MgInZr8Au2 (I4/mmm)

This crystal was built from MgZr4Cu (P4/mmm) by replacing 50% of the Mg by In in an ordered pattern, then replacing Cu by Au.

We optimised the atoms and lattice with plane-wave r2SCAN in our DFT code, keeping the symmetry. For comparison we relaxed it with the hybrid HSE06 (our DFT code) and PBEsol (our DFT code).

Computing times, on virtual CPUs of a shared AMD EPYC server
Method | k-points | One run
r2SCAN (our DFT code) | 7×7×7 | 91 s on 1 CPU
PBEsol (our DFT code) | 7×7×7 | 59 s on 1 CPU
r2SCAN-L (VASP) | 7×7×7 | not given
r2SCAN+SOC (our DFT code) | 7×7×7 | 2.3 min on 8 CPUs
HSE06 (our DFT code) | 7×7×7 | 40 s on 16 CPUs
HISS (our DFT code) | 7×7×7 | 50 s on 16 CPUs
One run is the wall time to compute the 12-atom cell from scratch, at fixed geometry with those k-points, plus any analysis of its bands, orbitals and charges, which differs between methods.

HSE06 tends to make a metal's bands too wide and its moments too large, so a GGA is often nearer to measurement. The density of states is a broadened average over interpolated bands, and can be 20% or more from the value at the Fermi level itself. The k-mesh alone can make changes of about 3% in the density of states, so its trend here is hardly resolved.

The crystal is tetragonal (I4/mmm). Its primitive cell in POSCAR format:
MgInZr8Au2
1.0
-3.2311 3.2311 0
-3.2311 -3.2311 0
3.2311 0 12.6355
In Mg Au Zr
1 1 2 8
Direct
0 0 0
0.5 0.5 0
0.25 0.75 0.5
0.75 0.25 0.5
0.1738 0.1738 0.3477
0.6743 0.6743 0.3486
0.3257 0.3257 0.6514
0.8262 0.8262 0.6523
0.0879 0.5879 0.1758
0.5879 0.0879 0.1758
0.4121 0.9121 0.8242
0.9121 0.4121 0.8242

Formation energy (eV/atom): r2SCAN gives −0.312, HSE06 gives −0.305, PBEsol gives −0.289
Volume per atom (Å³): r2SCAN gives 21.99, HSE06 gives 21.98, PBEsol gives 21.19
Bulk modulus (GPa): PBEsol gives 99
Density of states within 0.4 eV of E_F (states/eV per atom): r2SCAN gives 0.78, HSE06 gives 0.57, PBEsol gives 0.88
Shear modulus (GPa): PBEsol gives 35
Debye temperature from elasticity (K): PBEsol gives 249

It has no band gap in r2SCAN, and the states at the Fermi level are mainly Zr d. It has none in HSE06 or HISS either.

At 0 K, r2SCAN finds no imaginary vibration at the zone centre.